Relaxed structures: Si2N2O

In Si2N2O, a fraction x of the Si atoms was replaced by Ge. Every composition used one cell of 10 atoms with 4 of these sites, and the atoms and the lattice relaxed.

Si3GeN4O2 (P1), relaxed in PBEsol:
10
Lattice="4.5101 -2.7822 0.0211 4.5171 2.7936 0.008 0.0158 -0.0116 4.9255" pbc="T T T"
N 1.894 -0.79 0.574
N 7.159 -0.676 0.579
O 4.443 -1.447 1.098
Ge 1.603 0.839 1.357
Si 7.431 0.842 1.361
N 7.035 0.653 3.04
N 2.019 0.657 3.128
O 4.542 1.651 3.478
Si 1.603 -0.885 3.807
Si 7.477 -0.84 3.817
